NiGeF4 (C2/c)

NiGeF4 was modelled from MnGeF4 (C2/c) by replacing Mn by Ni.

How was it computed?
Structure relaxed by PBEsol in our DFT code. Also run on that structure: the hybrid HSE06 (our DFT code). Relaxed separately: the machine-learned potential PET-OMat-S.

Computing times, on virtual CPUs of a shared AMD EPYC server
Method | k-points | One run
PBEsol (our DFT code) | 5×5×7 | 72 s on 1 CPU
r2SCAN (VASP) | 5×5×7 | not given
PBE0 (our DFT code) | 3×3×4 | 62 s on 2 CPUs
HSE06 (our DFT code) | 3×3×4 | 69 s on 2 CPUs
PET-OMat-S | n/a | under 1 s on 1 CPU
PBEsol+DMFT (w2dynamics) | 8×8×8 | not given
One run is the wall time to compute the 12-atom cell from scratch, at fixed geometry with those k-points, plus any analysis of its bands, orbitals and charges, which differs between methods. Semilocal runs correct the energies, forces and stresses of HSE06 (our DFT code) for a coarse k-mesh, and a single run's time leaves them out. DMFT's k-points and times are for primitive cells, which can have fewer atoms, and one run covers its bands and all the iterations of its loop.

A machine-learned potential finds that this structure, once disturbed, distorts and gains at least 26 meV per atom. The HSE06 k-mesh is coarse, which can put its gap about 0.1 eV off. Bulk NiGeF4 was computed with parallel spins. At its relaxed geometry under PBEsol, the lower of two antiparallel starts ends within 15 meV per magnetic atom, so the true order is left open.

Where are the atoms?
The crystal is monoclinic (C2/c). Its primitive cell in POSCAR format:
NiGeF4
1.0
3.4481 -5.4244 0.1272
3.4481 5.4244 0.1272
-3.1609 0 3.8855
F Ni Ge
8 2 2
Direct
0.939 0.3603 0.1431
0.061 0.6397 0.8569
0.6397 0.061 0.3569
0.3603 0.939 0.6431
0.1713 0.2596 0.7364
0.8287 0.7404 0.2636
0.7404 0.8287 0.7636
0.2596 0.1713 0.2364
0.9241 0.0759 0.25
0.0759 0.9241 0.75
0.3446 0.6554 0.25
0.6554 0.3446 0.75

What is known of its stability?
At 0 K, PBEsol finds it unstable, with imaginary vibration at the zone centre (down to 119i cm⁻¹).

What does the calculation predict?
Band gap (eV): PBEsol gives 1.13, HSE06 gives 4.61
Formation energy (eV/atom): PBEsol gives −1.760
Spin moment per atom (μB): PBEsol gives 0.33, HSE06 gives 0.33
Volume per atom (Å³): PBEsol gives 12.48, PET-OMat-S gives 13.05

In PBEsol the valence edge is mainly Ni d; the conduction edge is mainly Ni d. The Bethe-Salpeter method HSE06+BSE in the program VASP has no result, as its attraction between an electron and a hole came out nearly as large as the gap, or larger. Dynamical mean-field theory (PBEsol+DMFT in w2dynamics; U = 8.9 eV and J = 0.93 eV on Ni d; a static U of 12 eV on F p) describes the paramagnet at 600 K. Such results depend on U and J, and a gap is typically 0.6 eV off. The paramagnet is an insulator, whose states are 4% Ni d just below the gap and 24% just above. It has a gap of about 5.4 eV and unscreened d moments of up to 1.9 μB.